Relaxed structures from a DFT study of Si on N's site in BN (P63/mmc)

They can include metastable forms and reference structures, such as a clean host or a free molecule. Learned potentials proposed many of the starting structures, and made any amorphous part.

A periodic cell (B48N47Si, charge -1), relaxed in r2SCAN+rVV10:
96
Lattice="3.7508 -6.4965 6.5286 -7.5016 0 6.5286 -5.001 -8.662 0" pbc="T T T"
N -3.727 -7.955 1.256
B -3.761 -5.052 1.422
B -1.257 -0.713 1.418
B -5.001 -7.218 1.5
N -2.506 -5.779 1.502
N -3.751 -3.608 1.541
N -2.503 -1.445 1.535
N -0.001 -1.438 1.5
B -1.259 -5.056 1.607
N -1.253 -3.609 1.616
B -2.503 -2.886 1.575
B -0.002 -2.879 1.607
Si -4.987 -7.216 3.763
B -6.371 -8.009 4.761
B -3.617 -8.016 4.763
B -5.003 -5.635 4.773
B -3.753 -12.272 4.911
N -2.493 -11.571 4.903
B 0 -5.773 4.937
N 1.244 -5.05 4.851
N -5.001 -11.552 5
B -4.997 -10.106 5.045
B -2.478 -10.137 5.012
N -8.766 -9.386 5.03
N -1.23 -9.396 4.978
B -8.783 -7.939 5.017
B -1.213 -7.947 5.038
N 0.025 -7.216 4.954
B -7.508 -5.771 5.011
N -1.248 -5.052 5.02
B -1.251 -3.609 5.043
N -5.007 -2.875 5.05
B -5.007 -1.441 4.974
B -7.514 -10.115 5.11
N -6.272 -9.412 5.108
N -3.715 -9.429 5.078
N -7.551 -7.219 5.063
N -2.444 -7.229 5.099
B -2.498 -5.78 5.067
N -6.276 -5.01 5.081
N -3.736 -5.022 5.125
B -6.268 -3.584 5.052
B -3.749 -3.596 5.123
N -2.501 -2.888 5.117
N -2.523 -14.45 7.773
N -1.249 -12.246 7.778
B -3.747 -13.726 7.956
N -3.743 -12.276 8.037
B -2.488 -11.548 7.96
B -11.245 -9.377 7.964
B -10.005 -7.23 7.966
N -10 -10.108 8.106
N -2.499 -10.105 8.095
B -8.751 -9.385 8.146
B -1.25 -9.384 8.113
N -8.75 -7.943 8.107
B 0 -7.219 8.109
N -0.002 -5.776 8.087
N -6.246 -12.273 8.203
B -7.499 -11.551 8.224
B -4.989 -11.556 8.157
N -7.5 -10.107 8.218
N -4.997 -10.11 8.201
B -6.248 -9.386 8.214
B -3.747 -9.385 8.17
N -6.252 -7.942 8.225
N -3.751 -7.942 8.22
N -1.25 -7.941 8.173
B -7.503 -7.221 8.175
B -5.002 -7.219 8.222
B -2.501 -7.22 8.2
N -7.507 -5.776 8.191
N -5.004 -5.774 8.23
N -2.5 -5.775 8.22
B -6.255 -5.052 8.207
B -3.753 -5.054 8.226
B -1.248 -5.055 8.177
N -6.255 -3.606 8.191
N -3.751 -3.609 8.228
B -5.002 -2.885 8.183
N -8.758 -13.72 11.323
B -7.514 -14.438 11.384
N -6.271 -13.714 11.428
B -8.747 -12.284 11.382
B -6.254 -12.274 11.418
N -7.499 -11.553 11.375
B -7.493 -10.113 11.425
N -6.246 -9.383 11.413
B -6.239 -7.94 11.411
B -3.754 -7.931 11.401
N -4.999 -7.213 11.35
N -2.504 -7.218 11.396
B -5.007 -5.771 11.354
N -5.008 -11.545 11.475
B -5.001 -10.103 11.451
N -3.763 -9.366 11.485

A periodic cell (B48N47Si, charge +1), relaxed in r2SCAN+rVV10:
96
Lattice="3.7508 -6.4965 6.5286 -7.5016 0 6.5286 -5.001 -8.662 0" pbc="T T T"
N -3.74 -7.945 1.273
B -5.008 -7.279 1.345
B -1.264 -0.742 1.395
B -2.49 -7.222 1.478
N -2.51 -1.455 1.545
N -0.004 -1.441 1.455
N -2.503 -5.784 1.643
B -0.001 -2.883 1.598
B -1.243 -5.049 1.662
N -1.254 -3.608 1.659
B -2.503 -2.895 1.658
B -3.725 -5.066 1.776
N -3.756 -3.634 1.771
N -5.003 -5.876 1.921
Si -4.984 -6.998 3.643
B -6.454 -7.995 4.363
B -3.523 -8 4.399
B -4.996 -10.092 4.702
N -6.278 -9.39 4.661
N -3.71 -9.399 4.676
N -7.563 -7.217 4.807
B -3.75 -12.27 4.888
N -2.494 -11.561 4.928
N -4.995 -11.531 4.869
B -7.508 -10.104 4.919
B -2.479 -10.125 4.893
N -8.763 -9.388 4.94
B -8.796 -7.949 4.915
N -2.44 -7.22 4.904
B -4.995 -5.578 4.901
N 1.244 -5.05 4.892
N -1.234 -9.396 4.972
B -1.206 -7.952 4.993
N 0.024 -7.22 4.998
B -7.518 -5.77 4.955
B -2.479 -5.767 5.024
B 0.004 -5.777 4.958
N -1.24 -5.041 5.018
B -1.241 -3.593 4.988
B -5.01 -1.44 4.992
N -6.279 -5.006 5.12
B -6.273 -3.568 5.124
N -5.005 -2.871 5.12
N -2.488 -2.868 5.068
N -3.72 -5.005 5.175
B -3.736 -3.565 5.169
N -2.524 -14.449 7.797
B -11.247 -9.397 7.925
B -3.768 -13.725 8.011
N -10.001 -10.098 8.066
B -8.747 -9.379 8.102
N -8.751 -7.935 8.083
B -0.008 -7.228 8.133
N -0.006 -5.782 8.107
N -6.252 -12.269 8.198
N -3.752 -12.285 8.17
B -7.502 -11.541 8.202
B -5.009 -11.546 8.199
N -7.5 -10.098 8.176
N -5 -10.106 8.23
B -6.251 -9.375 8.202
N -1.253 -7.953 8.237
N -6.25 -7.933 8.203
B -7.497 -7.211 8.166
B -4.999 -7.212 8.234
B -2.503 -7.219 8.242
N -7.501 -5.768 8.191
N -5 -5.767 8.242
N -2.501 -5.774 8.23
B -1.254 -5.052 8.188
B -6.248 -5.044 8.215
B -3.751 -5.046 8.237
N -6.253 -3.599 8.187
N -3.751 -3.6 8.221
B -5 -2.879 8.166
B -2.531 -11.564 8.311
N -2.498 -10.132 8.324
B -3.753 -9.386 8.262
B -1.253 -9.393 8.298
N -3.749 -7.944 8.25
B -7.517 -14.446 11.428
N -8.762 -13.725 11.414
B -8.752 -12.286 11.441
N -5.003 -7.218 11.416
N -2.509 -7.223 11.443
B -5.013 -5.777 11.405
N -6.277 -13.719 11.464
B -6.263 -12.28 11.477
N -7.507 -11.559 11.484
N -5.011 -11.555 11.518
B -7.493 -10.118 11.498
B -5.006 -10.11 11.525
N -6.249 -9.391 11.503
N -3.767 -9.37 11.547
B -6.24 -7.948 11.478
B -3.76 -7.936 11.458

A periodic cell (B48N47Si, charge +3), relaxed in r2SCAN+rVV10:
96
Lattice="3.7508 -6.4965 6.5286 -7.5016 0 6.5286 -5.001 -8.662 0" pbc="T T T"
B -2.495 -7.212 1.607
N -2.501 -5.778 1.611
B -1.257 -5.05 1.556
N -1.252 -3.611 1.599
B -2.504 -2.902 1.647
B -0.002 -2.895 1.614
B -3.737 -9.384 1.697
B -3.748 -5.056 1.68
N -3.755 -3.617 1.661
N -2.499 -1.447 1.729
N 0.003 -1.441 1.715
N -3.748 -7.939 1.771
N -5.004 -5.789 1.798
B -1.247 -0.785 1.838
B -4.952 -7.2 1.938
N -6.271 -7.961 2.311
B -6.579 -8.125 3.831
N -6.208 -9.33 4.603
N -7.448 -7.196 4.559
B -7.499 -5.709 4.637
B -4.957 -10.151 4.656
N -3.701 -9.455 4.739
B -3.734 -12.283 4.826
N -5.001 -11.568 4.767
N -2.474 -11.579 4.779
B -2.439 -10.154 4.755
N -1.226 -9.39 4.833
B -8.745 -7.92 4.831
N -6.267 -4.971 4.752
B -6.247 -3.528 4.801
B -7.499 -10.104 4.853
N -8.717 -9.354 4.889
N 0.002 -7.216 4.929
N 1.25 -5.052 4.919
B -1.251 -3.63 4.898
N -4.98 -2.852 4.912
N -2.482 -2.871 4.936
B -4.985 -1.415 4.92
B -1.239 -7.952 4.955
B -0.006 -5.777 4.953
N -1.277 -5.071 5.003
B -3.748 -3.591 4.992
B -2.531 -5.801 5.141
B -3.666 -8.132 5.237
N -2.516 -7.264 5.16
B -5.109 -5.623 5.221
N -3.786 -5.045 5.161
Si -5.434 -7.488 5.868
N -6.184 -7.899 7.571
B -6.232 -9.416 7.862
B -7.525 -7.182 7.862
N -7.485 -10.088 7.956
N -4.992 -10.103 8.005
B -8.747 -9.377 8.011
N -8.737 -7.929 7.967
N -7.495 -5.769 7.997
N -6.247 -12.268 8.118
B -5.003 -11.553 8.105
B -7.494 -11.542 8.094
N -9.992 -10.094 8.12
B -6.254 -5.035 8.127
N -6.249 -3.603 8.129
B -4.995 -2.88 8.147
N -3.748 -12.277 8.235
N -2.502 -10.112 8.207
B -3.741 -9.391 8.167
B -1.247 -9.388 8.226
B -4.949 -7.183 8.196
B -1.255 -5.046 8.207
N -3.742 -3.594 8.178
B -2.496 -11.549 8.255
N -3.75 -7.941 8.281
N -1.25 -7.944 8.265
B -2.487 -7.209 8.295
B -0.008 -7.226 8.261
N -5 -5.765 8.251
N -2.501 -5.769 8.267
N 0.002 -5.777 8.268
B -3.737 -5.03 8.257
B -3.798 -13.689 8.371
B -6.233 -12.244 11.345
N -4.985 -11.521 11.257
B -4.983 -10.07 11.32
N -3.742 -9.333 11.327
N -6.213 -13.687 11.43
B -8.721 -12.276 11.381
N -7.478 -11.54 11.355
B -7.473 -10.097 11.355
N -6.231 -9.365 11.361
B -6.241 -7.925 11.422
B -3.737 -7.9 11.418
N -4.991 -7.196 11.441
B -7.476 -14.416 11.464
N -8.728 -13.708 11.459
N -2.474 -7.19 11.461
B -4.989 -5.759 11.453

A periodic cell (B48N47Si, atomic moments summing to 0.5 μB), relaxed in r2SCAN+rVV10:
96
Lattice="3.7508 -6.4965 6.5286 -7.5016 0 6.5286 -5.001 -8.662 0" pbc="T T T"
N -3.741 -7.951 1.312
B -5.003 -7.223 1.308
B -3.748 -9.391 1.478
B -2.496 -7.223 1.468
N -2.507 -5.779 1.517
B -3.752 -5.05 1.453
N -0.001 -1.444 1.529
B -1.255 -0.729 1.46
B -1.255 -5.057 1.62
N -3.752 -3.613 1.569
N -1.253 -3.613 1.636
B -2.501 -2.89 1.605
B -0.002 -2.889 1.629
N -2.501 -1.446 1.575
Si -4.978 -7.201 3.773
B -6.415 -8.026 4.662
B -3.571 -8.031 4.688
B -5 -5.568 4.706
B -3.75 -12.269 4.925
N -2.489 -11.566 4.921
N 1.246 -5.046 4.883
N -5 -11.547 4.995
B -4.997 -10.106 4.979
B -2.47 -10.135 4.998
N -8.768 -9.379 5.047
N -6.276 -9.41 5.012
N -3.712 -9.426 4.996
N -1.228 -9.391 4.992
B -8.792 -7.936 5.005
B -1.206 -7.944 5.04
N -7.557 -7.215 4.977
N -2.44 -7.221 5.047
N 0.027 -7.212 4.983
B -7.51 -5.762 4.956
B -2.493 -5.768 5.039
B 0.003 -5.77 4.962
N -6.278 -4.994 5.02
N -1.245 -5.046 5.035
B -5.012 -1.432 5.011
B -7.52 -10.112 5.1
N -3.734 -5.007 5.085
B -6.272 -3.565 5.059
B -3.749 -3.578 5.142
B -1.251 -3.602 5.056
N -5.009 -2.865 5.088
N -2.499 -2.88 5.145
N -2.515 -14.448 7.828
N -1.252 -12.262 7.825
B -3.757 -13.719 7.991
N -3.748 -12.276 8.048
B -2.503 -11.545 7.984
N -10.006 -10.108 8.145
N -2.503 -10.108 8.107
B -1.252 -9.387 8.13
N -8.756 -7.943 8.13
B -0.001 -7.221 8.138
N 0.001 -5.777 8.122
N -6.25 -12.275 8.216
B -7.502 -11.552 8.236
B -4.999 -11.553 8.164
N -7.505 -10.108 8.227
N -5.002 -10.111 8.198
B -8.754 -9.387 8.169
B -6.253 -9.386 8.219
B -3.753 -9.385 8.176
N -6.255 -7.943 8.227
N -3.751 -7.943 8.223
N -1.249 -7.945 8.184
B -7.503 -7.222 8.187
B -5.003 -7.221 8.229
B -2.501 -7.222 8.211
N -7.507 -5.778 8.197
N -5.005 -5.777 8.242
N -2.5 -5.778 8.232
B -6.254 -5.056 8.219
B -3.753 -5.057 8.24
B -1.25 -5.056 8.197
N -6.255 -3.61 8.21
N -3.753 -3.612 8.245
B -5.003 -2.89 8.208
B -7.515 -14.433 11.405
N -8.758 -13.713 11.357
B -8.745 -12.276 11.397
B -6.254 -12.267 11.432
N -7.498 -11.548 11.402
B -7.489 -10.107 11.449
N -6.245 -9.379 11.442
B -6.238 -7.936 11.442
B -3.757 -7.92 11.435
N -5.002 -7.205 11.386
N -2.507 -7.21 11.436
B -5.008 -5.766 11.377
N -6.276 -13.708 11.452
N -5.007 -11.54 11.474
B -5.001 -10.096 11.47
N -3.766 -9.354 11.512

A periodic cell (B48N47Si, charge +2, atomic moments summing to 0.7 μB), relaxed in r2SCAN+rVV10:
96
Lattice="3.7508 -6.4965 6.5286 -7.5016 0 6.5286 -5.001 -8.662 0" pbc="T T T"
B -5.013 -7.274 1.339
N -3.749 -7.943 1.377
B -1.264 -0.747 1.395
B -2.481 -7.217 1.535
N -2.508 -1.454 1.536
N -0.005 -1.444 1.456
N -1.253 -3.609 1.649
B -2.5 -2.893 1.649
B 0.001 -2.889 1.586
N -2.502 -5.782 1.679
B -1.239 -5.048 1.668
B -3.718 -5.055 1.795
N -3.756 -3.63 1.772
N -5.006 -5.87 1.965
Si -4.991 -7.007 3.567
B -6.472 -7.984 4.358
B -3.521 -7.952 4.496
N -6.283 -9.38 4.622
B -5.002 -10.077 4.677
N -3.724 -9.361 4.664
N -4.991 -11.514 4.834
N -7.575 -7.226 4.815
B -3.746 -12.258 4.862
N -2.497 -11.542 4.893
B -7.515 -10.102 4.879
B -2.479 -10.106 4.858
N -8.768 -9.393 4.926
N -1.234 -9.385 4.947
B -8.81 -7.957 4.928
N -2.423 -7.202 4.947
B -7.543 -5.79 4.949
B 0.022 -5.769 4.947
N 1.256 -5.04 4.886
B -1.186 -7.948 4.987
N 0.035 -7.212 4.982
B -2.441 -5.758 5.043
B -4.973 -5.573 5.02
N -1.221 -5.029 5.005
B -6.265 -3.58 5.039
B -1.229 -3.583 4.951
N -5.002 -2.889 5.045
N -2.484 -2.87 5.005
B -5.014 -1.445 4.966
N -6.274 -5.05 5.06
B -3.73 -3.56 5.097
N -3.7 -5.02 5.155
N -2.521 -14.445 7.817
B -3.775 -13.72 8.012
B -11.248 -9.408 7.958
N -10.001 -10.101 8.069
B -8.746 -9.382 8.11
N -8.751 -7.936 8.11
B -0.006 -7.227 8.123
N -0.004 -5.78 8.1
N -6.252 -12.268 8.183
N -3.752 -12.281 8.17
B -7.502 -11.542 8.187
B -5.012 -11.543 8.187
N -7.5 -10.099 8.165
N -5 -10.105 8.213
B -6.251 -9.376 8.189
B -3.755 -9.383 8.247
N -1.251 -7.951 8.223
N -6.25 -7.934 8.191
N -3.748 -7.943 8.231
B -7.494 -7.212 8.171
B -4.999 -7.214 8.217
B -2.502 -7.218 8.227
N -7.5 -5.769 8.186
N -4.999 -5.769 8.211
N -2.499 -5.774 8.214
B -6.247 -5.047 8.201
B -3.748 -5.047 8.22
B -1.255 -5.049 8.177
N -6.252 -3.602 8.164
N -3.75 -3.602 8.198
B -4.998 -2.884 8.151
B -2.539 -11.553 8.316
N -2.498 -10.127 8.319
B -1.252 -9.388 8.29
B -7.521 -14.446 11.45
N -8.76 -13.716 11.443
B -8.755 -12.273 11.438
B -3.756 -7.942 11.446
N -4.996 -7.219 11.42
B -5.005 -5.775 11.411
N -6.283 -13.721 11.497
B -6.268 -12.281 11.491
N -7.507 -11.556 11.489
N -5.013 -11.557 11.517
B -7.492 -10.115 11.486
B -5.008 -10.111 11.503
N -6.247 -9.39 11.492
N -3.758 -9.387 11.496
B -6.232 -7.947 11.467
N -2.509 -7.227 11.453

A periodic cell (B48N47Si, charge +4, atomic moments summing to 0.6 μB), relaxed in r2SCAN+rVV10:
96
Lattice="3.7508 -6.4965 6.5286 -7.5016 0 6.5286 -5.001 -8.662 0" pbc="T T T"
N -3.774 -7.928 1.404
N -2.495 -5.773 1.546
N -6.191 -7.92 1.617
N -4.988 -5.84 1.616
B -3.711 -5.026 1.581
B -1.234 -5.045 1.608
N -3.755 -3.612 1.646
N -1.253 -3.608 1.639
B -2.496 -2.89 1.643
B 0.002 -2.907 1.619
N 0 -1.451 1.556
B -1.254 -0.77 1.587
N -2.501 -1.44 1.652
Si -4.854 -7.307 2.769
B -3.625 -8.017 4.422
N -3.745 -9.398 4.701
N -2.491 -7.219 4.676
B -4.985 -10.125 4.841
B -1.224 -7.954 4.82
B -2.477 -5.781 4.813
N -4.995 -11.55 4.926
B -7.51 -10.113 4.889
B -2.476 -10.115 4.874
N -8.748 -9.383 4.919
N -6.223 -9.365 4.876
N -1.244 -9.39 4.859
N -7.518 -7.199 4.94
N 0.004 -7.219 4.909
B 0 -5.782 4.938
N -6.277 -5.052 4.931
N -3.753 -5.086 4.867
N -1.248 -5.058 4.885
B -6.257 -3.579 4.921
B -3.75 -3.596 4.88
B -1.245 -3.615 4.905
N -4.999 -2.888 4.899
N -2.493 -2.891 4.873
B -4.998 -1.444 4.946
B -3.755 -12.273 5.021
B -8.778 -7.953 4.958
B -6.369 -7.975 4.97
B -7.541 -5.753 4.957
B -5.03 -5.651 4.967
N -2.5 -11.551 5.062
N 1.253 -5.054 5.076
B -1.255 -12.223 5.206
B 2.455 -5.798 5.208
B -1.26 -13.711 7.252
B -11.244 -9.436 7.995
B -9.954 -7.201 7.989
N -10.005 -10.106 8.08
N -7.509 -10.102 8.149
B -8.748 -9.388 8.094
N -8.753 -7.939 8.064
N -6.257 -7.937 8.13
B -7.494 -7.211 8.125
N -7.503 -5.772 8.143
B -3.786 -13.694 8.189
N -6.259 -12.267 8.211
N -3.757 -12.268 8.197
B -7.511 -11.545 8.187
B -5.025 -11.536 8.199
B -2.535 -11.531 8.182
N -5.007 -10.101 8.179
N -2.501 -10.114 8.198
B -6.259 -9.379 8.16
B -3.763 -9.376 8.188
B -1.256 -9.376 8.195
N -3.754 -7.939 8.179
N -1.252 -7.94 8.212
B -5.004 -7.216 8.168
B -2.508 -7.214 8.204
B -0.01 -7.217 8.204
N -5.003 -5.773 8.168
N -2.504 -5.772 8.214
N 0.005 -5.77 8.219
B -6.249 -5.054 8.172
B -3.755 -5.049 8.195
B -1.263 -5.044 8.218
N -6.255 -3.61 8.168
N -3.757 -3.606 8.192
B -5.003 -2.897 8.153
N -5.018 -11.543 11.487
B -7.494 -10.104 11.467
B -5.007 -10.095 11.469
N -6.251 -9.381 11.456
N -3.754 -9.377 11.473
B -6.253 -7.942 11.481
N -6.267 -13.714 11.597
B -6.258 -12.266 11.561
N -7.511 -11.554 11.601
B -3.753 -7.943 11.557
N -4.998 -7.211 11.606
N -2.501 -7.212 11.6
B -7.473 -14.459 11.74
N -8.766 -13.707 12.186

A periodic cell (B48N47Si, charge -3), relaxed in r2SCAN+rVV10:
96
Lattice="3.7508 -6.4965 6.5286 -7.5016 0 6.5286 -5.001 -8.662 0" pbc="T T T"
N -3.748 -3.609 1.547
B -2.497 -2.89 1.54
N -2.501 -1.445 1.534
N 0.001 -1.443 1.532
B -3.748 -9.381 1.573
N -6.258 -7.94 1.554
N -3.748 -7.941 1.557
B -5.002 -7.219 1.615
B -2.497 -7.223 1.607
N -4.998 -5.773 1.561
N -2.493 -5.777 1.551
B -3.748 -5.056 1.564
B -1.232 -5.066 1.608
N -1.245 -3.615 1.556
B 0.005 -2.888 1.588
B -1.251 -0.718 1.55
N -6.252 -9.404 4.622
N -4.992 -11.56 4.749
B -7.488 -10.104 4.658
B -4.994 -10.105 4.683
N -8.753 -9.38 4.744
N -3.733 -9.409 4.678
B -8.75 -7.926 4.731
N -7.529 -7.206 4.654
N -2.469 -7.214 4.699
B -7.508 -5.767 4.722
B -2.497 -5.776 4.711
N -6.275 -5.028 4.684
N -3.733 -5.036 4.652
B -3.744 -3.615 4.675
B -1.243 -3.611 4.731
N -2.493 -2.888 4.66
B -3.749 -12.275 4.844
N -2.494 -11.56 4.832
B -2.504 -10.112 4.762
N -1.245 -9.383 4.837
B -1.245 -7.927 4.796
N -1.237 -5.048 4.776
B -6.261 -3.611 4.762
N -5.002 -2.879 4.762
B -4.994 -1.443 4.819
N 0.011 -7.212 4.903
B 0.003 -5.771 4.879
N 1.253 -5.053 4.939
B -6.283 -7.957 4.979
B -3.718 -7.96 5.011
B -5.001 -5.733 5.002
Si -5.01 -7.222 6.187
B -3.755 -13.712 8.103
N -3.752 -12.266 8.099
B -2.497 -11.546 8.14
N -10.001 -10.107 8.123
B -0.006 -7.22 8.116
N -0.007 -5.775 8.104
N -6.251 -12.271 8.166
B -7.504 -11.547 8.215
B -5.001 -11.533 8.172
N -2.496 -10.108 8.204
B -8.75 -9.384 8.197
B -1.251 -9.384 8.161
N -8.755 -7.945 8.214
N -1.246 -7.942 8.204
B -5.006 -7.219 8.191
B -1.266 -5.059 8.172
N -6.253 -3.602 8.219
B -5 -2.887 8.199
N -7.506 -10.11 8.258
N -5.001 -10.097 8.297
N -7.491 -5.782 8.276
N -2.508 -5.778 8.296
N -3.75 -3.604 8.256
B -6.263 -9.364 8.388
B -3.738 -9.364 8.365
B -7.491 -7.241 8.369
B -2.511 -7.238 8.366
B -6.228 -5.051 8.369
B -3.776 -5.052 8.386
N -6.284 -7.96 8.599
N -3.718 -7.958 8.584
N -5.003 -5.737 8.593
N -6.26 -13.709 11.369
B -8.752 -12.273 11.437
B -6.254 -12.266 11.393
N -7.505 -11.546 11.437
N -5.017 -11.538 11.351
B -7.507 -10.098 11.432
B -5.005 -10.1 11.42
N -3.757 -9.376 11.41
B -3.751 -7.937 11.441
B -7.499 -14.437 11.451
N -8.748 -13.715 11.498
N -6.254 -9.381 11.479
B -6.247 -7.935 11.455
N -4.997 -7.214 11.512
N -2.496 -7.215 11.452
B -5 -5.774 11.479

A periodic cell (B48N47Si, charge +3), relaxed in r2SCAN+rVV10:
96
Lattice="3.7508 -6.4965 6.5286 -7.5016 0 6.5286 -5.001 -8.662 0" pbc="T T T"
N -6.265 -7.954 1.503
N -0.01 -1.457 1.54
B -1.268 -0.751 1.523
B -3.757 -9.41 1.556
N -3.758 -7.953 1.614
B -5.013 -7.292 1.645
B -0.016 -2.896 1.589
N -2.515 -1.467 1.603
B -2.495 -7.234 1.7
B -1.255 -5.058 1.701
N -1.258 -3.625 1.675
B -2.508 -2.904 1.704
N -2.502 -5.793 1.828
N -3.761 -3.641 1.854
B -3.716 -5.061 1.963
N -5.014 -5.854 2.241
Si -5.148 -6.609 3.98
B -6.493 -7.923 4.472
N -6.307 -9.337 4.588
B -5.018 -10.018 4.66
N -3.758 -9.268 4.71
B -3.622 -7.828 4.721
B -3.756 -12.219 4.83
N -4.998 -11.467 4.781
B -7.532 -10.085 4.802
N -2.512 -11.495 4.859
B -2.508 -10.047 4.856
N -8.795 -9.397 4.905
B 0.021 -5.741 4.941
N 1.253 -5.012 4.85
B -6.233 -3.625 4.923
B -1.225 -3.551 4.898
N -5.001 -2.909 4.928
N -2.493 -2.858 4.887
B -5.033 -1.451 4.899
N -1.249 -9.349 4.96
B -8.85 -7.969 5.027
B -1.2 -7.913 5.024
N -7.611 -7.245 5.027
N 0.029 -7.188 4.98
N -1.218 -4.994 5.018
B -3.72 -3.56 5.03
N -2.441 -7.154 5.09
B -7.565 -5.824 5.127
N -6.163 -5.192 5.111
N -8.762 -5.063 5.1
B -2.432 -5.711 5.195
N -3.702 -4.991 5.361
B -4.941 -5.41 5.983
N -5.003 -5.763 7.498
B -5.002 -7.286 7.871
N -3.755 -7.958 8.028
N -6.25 -7.948 8.01
B -6.305 -5.039 7.957
B -3.705 -5.035 7.994
N -10.007 -10.118 8.121
B -6.255 -9.401 8.145
B -7.507 -7.236 8.09
B -2.5 -7.24 8.113
N -7.504 -5.787 8.082
N -2.512 -5.791 8.123
N -6.258 -3.624 8.052
N -3.76 -3.622 8.134
B -5.006 -2.89 8.105
B -3.771 -13.734 8.164
N -6.259 -12.284 8.23
B -7.5 -11.554 8.205
B -5.014 -11.561 8.244
N -7.506 -10.113 8.191
N -5.006 -10.12 8.196
B -8.754 -9.396 8.161
B -3.762 -9.406 8.188
N -1.261 -7.965 8.21
N -8.753 -7.949 8.172
B -0.009 -7.237 8.172
N -0.009 -5.791 8.187
B -1.252 -5.061 8.207
N -3.755 -12.291 8.304
B -1.256 -9.4 8.321
B -2.549 -11.554 8.443
N -2.508 -10.131 8.357
N -8.777 -13.696 11.421
B -8.773 -12.244 11.44
N -3.736 -9.434 11.427
B -3.757 -7.961 11.405
N -4.995 -7.219 11.397
N -2.524 -7.23 11.417
B -5.013 -5.762 11.397
B -7.548 -14.439 11.467
N -7.517 -11.536 11.522
B -7.505 -10.093 11.508
B -5.012 -10.117 11.521
N -6.247 -9.381 11.504
B -6.238 -7.934 11.461
N -6.312 -13.719 11.58
B -6.285 -12.277 11.577

A periodic cell (B48N47Si, charge +2, atomic moments summing to 0.6 μB), relaxed in r2SCAN+rVV10:
96
Lattice="3.7508 -6.4965 6.5286 -7.5016 0 6.5286 -5.001 -8.662 0" pbc="T T T"
B -2.494 -7.213 1.61
N -2.498 -5.777 1.618
B -1.253 -5.051 1.564
N -1.25 -3.61 1.612
B -0.002 -2.889 1.629
B -3.74 -9.382 1.705
B -3.746 -5.055 1.688
N -3.752 -3.614 1.663
B -2.501 -2.896 1.658
N -2.499 -1.444 1.742
N 0 -1.437 1.729
N -3.745 -7.938 1.773
N -5 -5.784 1.805
B -4.96 -7.202 1.942
B -1.251 -0.767 1.871
N -6.259 -7.951 2.293
B -6.388 -8.032 3.931
N -6.226 -9.386 4.581
N -7.453 -7.192 4.609
B -4.972 -10.155 4.686
N -3.704 -9.468 4.745
B -7.497 -5.712 4.688
N -5.001 -11.577 4.803
N -2.477 -11.586 4.806
B -2.449 -10.159 4.772
B -7.494 -10.113 4.794
N -8.719 -9.358 4.84
N -1.232 -9.395 4.838
B -8.733 -7.92 4.807
N -6.278 -4.95 4.765
B -6.254 -3.52 4.797
B -3.739 -12.289 4.853
B -1.247 -7.954 4.933
N -0.003 -7.218 4.923
N 1.251 -5.059 4.933
B -1.254 -3.635 4.898
N -2.488 -2.883 4.907
N -4.984 -2.848 4.891
B -4.981 -1.412 4.892
B -0.009 -5.779 4.951
N -1.278 -5.077 4.989
B -3.749 -3.59 4.96
N -2.521 -7.26 5.094
B -2.54 -5.799 5.098
N -3.785 -5.036 5.12
B -3.681 -8.124 5.185
B -5.11 -5.604 5.221
Si -5.433 -7.456 5.727
N -6.192 -7.904 7.571
B -6.233 -9.408 7.845
N -7.486 -10.092 7.945
B -7.516 -7.191 7.857
N -4.994 -10.105 7.999
B -8.747 -9.379 8.004
N -8.738 -7.932 7.966
N -7.494 -5.772 8.001
N -6.249 -12.269 8.126
B -5.002 -11.555 8.115
B -7.497 -11.544 8.089
N -9.994 -10.095 8.12
B -4.958 -7.19 8.146
B -6.252 -5.039 8.134
N -6.25 -3.603 8.141
B -4.996 -2.88 8.149
N -2.501 -10.112 8.202
B -3.744 -9.391 8.151
B -1.248 -9.388 8.222
B -1.253 -5.048 8.218
N -3.745 -3.599 8.177
N -3.749 -12.279 8.259
B -2.496 -11.551 8.268
N -3.752 -7.943 8.257
N -1.251 -7.943 8.258
B -2.493 -7.213 8.282
B -0.006 -7.224 8.278
N -5.003 -5.769 8.259
N -2.5 -5.771 8.264
N 0.003 -5.775 8.291
B -3.742 -5.038 8.255
B -3.786 -13.697 8.407
N -4.991 -11.52 11.291
B -4.99 -10.071 11.335
N -3.752 -9.329 11.329
N -6.216 -13.693 11.425
B -8.724 -12.28 11.399
B -6.235 -12.25 11.363
N -7.482 -11.543 11.375
B -7.48 -10.101 11.369
N -6.239 -9.366 11.373
B -6.246 -7.926 11.428
B -3.741 -7.899 11.418
N -2.477 -7.193 11.449
B -7.475 -14.42 11.46
N -8.729 -13.713 11.467
N -4.996 -7.198 11.453
B -4.99 -5.763 11.463
